Relaxed structures: SiO2

One point defect at a time was put into SiO2: Si vacancy; H interstitial. The perfect cell has 24 atoms. Its lattice was held, and the atoms relaxed.

A neutral H interstitial in SiO2 (P42/mnm), 24-atom cell, relaxed in r2SCAN (VASP):
25
Lattice="-4.1834 4.1834 0 -4.1834 -4.1834 0 -4.1834 0 5.3458" pbc="T T T"
O -5.098 -3.436 1.283
Si -6.266 -1.97 1.283
O -7.48 -0.772 1.283
O -3.224 -0.767 1.283
H -1.687 0.122 1.283
O -4.937 0.779 1.283
Si -6.191 2.024 1.283
O -7.051 -2.863 2.625
O -5.36 -1.291 2.612
Si -4.107 0.006 2.614
O -7.059 1.279 2.604
O -5.357 2.864 2.616
Si -8.254 -0.038 2.69
O -4.95 0.787 3.937
O -7.44 3.374 3.916
Si -6.191 -2.108 3.96
O -7.44 -0.809 3.995
O -9.133 0.787 3.975
Si -6.191 2.076 3.951
Si -8.254 4.146 5.222
O -7.059 -2.905 5.308
O -9.544 -1.291 5.299
Si -8.291 0.006 5.298
O -7.051 1.32 5.286
O -9.541 2.864 5.295
